Relaxed structures: Na2CuPS4

In Na2CuPS4, a fraction x of the Na atoms was replaced by Li. Every composition used one cell of 8 atoms with 2 of these sites, and the atoms and the lattice relaxed.

Na2CuPS4 (I-4), relaxed in HSE06 (our DFT code):
{"group": "I-4", "cell": {"a": 6.38, "c": 8.415}, "sites": [["Cu", "2b", 0, 0, 0.5], ["Na", "2a", 0, 0, 0], ["Na", "2d", 0, 0.5, 0.75], ["P", "2c", 0, 0.5, 0.25], ["S", "8g", 0.1639, 0.714, 0.3835]]}

Na2CuPS4 (I-4), relaxed in PBEsol (VASP):
{"group": "I-4", "cell": {"a": 6.445, "c": 7.873}, "sites": [["Cu", "2b", 0, 0, 0.5], ["Na", "2a", 0, 0, 0], ["Na", "2d", 0, 0.5, 0.75], ["P", "2c", 0, 0.5, 0.25], ["S", "8g", 0.1606, 0.7169, 0.3917]]}

Na2CuPS4 (I-4), relaxed in LDA (our DFT code):
{"group": "I-4", "cell": {"a": 6.323, "c": 7.853}, "sites": [["Cu", "2b", 0, 0, 0.5], ["Na", "2a", 0, 0, 0], ["Na", "2d", 0, 0.5, 0.75], ["P", "2c", 0, 0.5, 0.25], ["S", "8g", 0.165, 0.7199, 0.3902]]}

Na2CuPS4 (I-4), relaxed in HSEsol (our DFT code):
{"group": "I-4", "cell": {"a": 6.429, "c": 7.927}, "sites": [["Cu", "2b", 0, 0, 0.5], ["Na", "2a", 0, 0, 0], ["Na", "2d", 0, 0.5, 0.75], ["P", "2c", 0, 0.5, 0.25], ["S", "8g", 0.1612, 0.7128, 0.3905]]}

NaLiCuPS4 (I-4), relaxed in PBEsol (VASP):
{"group": "I-4", "cell": {"a": 5.996, "c": 8.527}, "sites": [["Cu", "2b", 0, 0, 0.5], ["Li", "2a", 0, 0, 0], ["Na", "2d", 0, 0.5, 0.75], ["P", "2c", 0, 0.5, 0.25], ["S", "8g", 0.1881, 0.7112, 0.3872]]}

NaLiCuPS4 (I-4), relaxed in LDA (our DFT code):
{"group": "I-4", "cell": {"a": 5.887, "c": 8.514}, "sites": [["Cu", "2b", 0, 0, 0.5], ["Li", "2a", 0, 0, 0], ["Na", "2d", 0, 0.5, 0.75], ["P", "2c", 0, 0.5, 0.25], ["S", "8g", 0.1916, 0.7133, 0.387]]}

NaLiCuPS4 (I-4), relaxed in HSEsol (our DFT code):
{"group": "I-4", "cell": {"a": 5.982, "c": 8.568}, "sites": [["Cu", "2b", 0, 0, 0.5], ["Li", "2a", 0, 0, 0], ["Na", "2d", 0, 0.5, 0.75], ["P", "2c", 0, 0.5, 0.25], ["S", "8g", 0.1892, 0.7075, 0.3854]]}

NaLiCuPS4 (I-4), relaxed in WC (SIESTA) (doubtful: it relaxed to a cell whose proportions differ from the given one's by over 8%):
{"group": "I-4", "cell": {"a": 6.118, "c": 8.26}, "sites": [["Cu", "2b", 0, 0, 0.5], ["Li", "2a", 0, 0, 0], ["Na", "2d", 0, 0.5, 0.75], ["P", "2c", 0, 0.5, 0.25], ["S", "8g", 0.1883, 0.7096, 0.3911]]}

Li2CuPS4 (I-4), relaxed in HSE06 (our DFT code):
{"group": "I-4", "cell": {"a": 5.516, "c": 9.89}, "sites": [["Cu", "2b", 0, 0, 0.5], ["Li", "2a", 0, 0, 0], ["Li", "2d", 0, 0.5, 0.75], ["P", "2c", 0, 0.5, 0.25], ["S", "8g", 0.2093, 0.7214, 0.3694]]}

Li2CuPS4 (I-4), relaxed in PBEsol (VASP):
{"group": "I-4", "cell": {"a": 5.495, "c": 9.671}, "sites": [["Cu", "2b", 0, 0, 0.5], ["Li", "2a", 0, 0, 0], ["Li", "2d", 0, 0.5, 0.75], ["P", "2c", 0, 0.5, 0.25], ["S", "8g", 0.2087, 0.7265, 0.3719]]}

Li2CuPS4 (I-4), relaxed in LDA (our DFT code):
{"group": "I-4", "cell": {"a": 5.407, "c": 9.601}, "sites": [["Cu", "2b", 0, 0, 0.5], ["Li", "2a", 0, 0, 0], ["Li", "2d", 0, 0.5, 0.75], ["P", "2c", 0, 0.5, 0.25], ["S", "8g", 0.2121, 0.7283, 0.3726]]}

Li2CuPS4 (I-4), relaxed in HSEsol (our DFT code):
{"group": "I-4", "cell": {"a": 5.481, "c": 9.718}, "sites": [["Cu", "2b", 0, 0, 0.5], ["Li", "2a", 0, 0, 0], ["Li", "2d", 0, 0.5, 0.75], ["P", "2c", 0, 0.5, 0.25], ["S", "8g", 0.2093, 0.723, 0.3706]]}

Li2CuPS4 (I-4), relaxed in WC (SIESTA):
{"group": "I-4", "cell": {"a": 5.558, "c": 9.631}, "sites": [["Cu", "2b", 0, 0, 0.5], ["Li", "2a", 0, 0, 0], ["Li", "2d", 0, 0.5, 0.75], ["P", "2c", 0, 0.5, 0.25], ["S", "8g", 0.2099, 0.7262, 0.3729]]}
